Relaxed structures: Ba2BiTaO6

In Ba2BiTaO6, every Bi atom was replaced by P or As. Each began in the structure of Ba2BiTaO6, and the atoms and the lattice relaxed within its symmetry.

Ba2BiTaO6 (P4/mmm), unstable to distortion according to a learned potential, relaxed in LDA (SIESTA):
{"group": "P4/mmm", "cell": {"a": 4.25, "c": 8.517}, "sites": [["Ba", "2h", 0.5, 0.5, 0.2526], ["Bi", "1b", 0, 0, 0.5], ["O", "2e", 0, 0.5, 0.5], ["O", "2f", 0, 0.5, 0], ["O", "2g", 0, 0, 0.2236], ["Ta", "1a", 0, 0, 0]]}

Ba2PTaO6 (P4/mmm), unstable to distortion according to a learned potential, relaxed in PBEsol (VASP):
{"group": "P4/mmm", "cell": {"a": 4.026, "c": 8.234}, "sites": [["Ba", "2h", 0.5, 0.5, 0.2701], ["O", "2e", 0, 0.5, 0.5], ["O", "2f", 0, 0.5, 0], ["O", "2g", 0, 0, 0.2391], ["P", "1b", 0, 0, 0.5], ["Ta", "1a", 0, 0, 0]]}

Ba2PTaO6 (P4/mmm), unstable to distortion according to a learned potential, relaxed in LDA (SIESTA):
{"group": "P4/mmm", "cell": {"a": 3.999, "c": 8.169}, "sites": [["Ba", "2h", 0.5, 0.5, 0.2684], ["O", "2e", 0, 0.5, 0.5], ["O", "2f", 0, 0.5, 0], ["O", "2g", 0, 0, 0.2388], ["P", "1b", 0, 0, 0.5], ["Ta", "1a", 0, 0, 0]]}

Ba2AsTaO6 (P4/mmm), unstable to distortion according to a learned potential, relaxed in PBEsol (VASP):
{"group": "P4/mmm", "cell": {"a": 4.078, "c": 8.357}, "sites": [["As", "1b", 0, 0, 0.5], ["Ba", "2h", 0.5, 0.5, 0.2673], ["O", "2e", 0, 0.5, 0.5], ["O", "2f", 0, 0.5, 0], ["O", "2g", 0, 0, 0.2339], ["Ta", "1a", 0, 0, 0]]}

Ba2AsTaO6 (P4/mmm), unstable to distortion according to a learned potential, relaxed in LDA (SIESTA):
{"group": "P4/mmm", "cell": {"a": 4.056, "c": 8.295}, "sites": [["As", "1b", 0, 0, 0.5], ["Ba", "2h", 0.5, 0.5, 0.2666], ["O", "2e", 0, 0.5, 0.5], ["O", "2f", 0, 0.5, 0], ["O", "2g", 0, 0, 0.2333], ["Ta", "1a", 0, 0, 0]]}
